Relaxed structures: CuTe2Cl

Sheets with different numbers of (001) layers were taken from layered CuTe2Cl, stacked as in the bulk. Each sheet stands free in vacuum, and its atoms and in-plane lattice relaxed.

A sheet of CuTe2Cl (P21/c), 3 layers, relaxed in PBE+D3(BJ) (GPAW):
24
Lattice="4.8551 0 0 0 8.1444 0 0 0 26.3564" pbc="T T F"
Cl 1.893 1.411 6.426
Te 4.85 6.756 6.646
Te 3.809 4.222 6.69
Cu 3.096 0.003 7.839
Cu 0.713 2.807 7.863
Te 2.4 4.207 9.131
Te 1.393 6.768 9.111
Cl 4.338 1.395 9.281
Cl 0.509 4.225 11.777
Te 2.433 1.405 11.906
Te 3.484 7.004 11.972
Cu 4.165 2.762 13.154
Cu 1.738 5.638 13.202
Te 1.057 1.396 14.385
Te 0.005 6.996 14.451
Cl 2.936 4.175 14.58
Cl 1.911 7.005 17.076
Te 3.82 1.633 17.245
Te 4.828 4.194 17.225
Cu 0.669 0.253 18.517
Cu 3.14 5.593 18.494
Te 2.423 1.644 19.71
Te 1.382 4.179 19.666
Cl 4.321 6.989 19.93
